CrCoPt6 (P4mm)

The starting structure is a calculated one, made by putting other elements into a structure from the Materials Project or the Crystallography Open Database and relaxing it with the learned potential PET-OMat.

Method
Our DFT code relaxed the cell in r2SCAN, with our DFT code's soft PAW datasets, plane waves to 500 eV, Gaussian smearing of 0.1 eV. That geometry also served for the hybrid HSE06 (our DFT code). A copy was also relaxed with PBEsol (our DFT code).

Computing times, on virtual CPUs of a shared AMD EPYC server
Method | k-points | One run
r2SCAN (our DFT code) | 8×8×2 | 3.5 min on 2 CPUs
r2SCAN (VASP) | 8×8×2 | not given
PBEsol (our DFT code) | 8×8×2 | 3.2 min on 1 CPU
r2SCAN+rVV10 (our DFT code) | 8×8×2 | 1.9 min on 2 CPUs
HSE06 (our DFT code) | 8×8×2 | 3 min on 16 CPUs
HSEsol (our DFT code) | 8×8×2 | 2.2 min on 16 CPUs
PBEsol+DMFT (w2dynamics) | 10×10×4 | not given
One run is the wall time to compute the 16-atom cell from scratch, at fixed geometry with those k-points, plus any analysis of its bands, orbitals and charges, which differs between methods. DMFT's k-points and times are for primitive cells, which can have fewer atoms, and one run covers its bands and all the iterations of its loop.

The relaxed crystal lies within 0.1 Å of the higher symmetry P4/mmm. In a test of crystals so near a higher symmetry, about one in twenty had stopped over 1 meV per atom short of its minimum. r2SCAN tends to overstate a metal's moments. HSE06 tends to make a metal's bands too wide and its moments too large, so a GGA is often nearer to measurement. The density of states is a broadened average over interpolated bands, and can be 20% or more from the value at the Fermi level itself. Bulk CrCoPt6 was computed with one antiparallel order, which can lower its symmetry. At its relaxed geometry under PBEsol, the parallel order ends about 70 meV per magnetic atom higher, and no other order was tried. That test may not hold for r2SCAN, which finds much larger moments.

Structure
{"space_group": "P4mm (No. 99)", "abc_angstrom": [3.886, 3.886, 7.769], "angles": [90, 90, 90], "sites": [["Cr", "1a", 0, 0, 0.9993], ["Co", "1a", 0, 0, 0.5015], ["Pt", "1b", 0.5, 0.5, 0.9993], ["Pt", "1b", 0.5, 0.5, 0.5001], ["Pt", "2c", 0, 0.5, 0.252], ["Pt", "2c", 0, 0.5, 0.7479]]}

Stability
At 0 K, PBEsol finds no imaginary vibration at the zone centre.

Properties
Formation energy (eV/atom): r2SCAN gives −0.232, PBEsol gives −0.133
Volume per atom (Å³): r2SCAN gives 14.66, PBEsol gives 14.23
Bulk modulus (GPa): PBEsol gives 261
Density of states within 0.4 eV of E_F (states/eV per atom): r2SCAN gives 0.99, HSE06 gives 0.59, PBEsol gives 1.30

It has no band gap in r2SCAN, and the states at the Fermi level are mainly Pt d. It has none in HSE06 or HSEsol either. Dynamical mean-field theory (PBEsol+DMFT in w2dynamics; U = 7.3 eV and J = 0.88 eV on Co d; U = 4.5 eV and J = 0.7 eV on Cr d) describes the paramagnet at 600 K. Such results depend on U and J. The paramagnet is a metal whose carriers scatter off the localised d electrons of Cr, so no mass enhancement is given. It has unscreened d moments of up to 3.4 μB.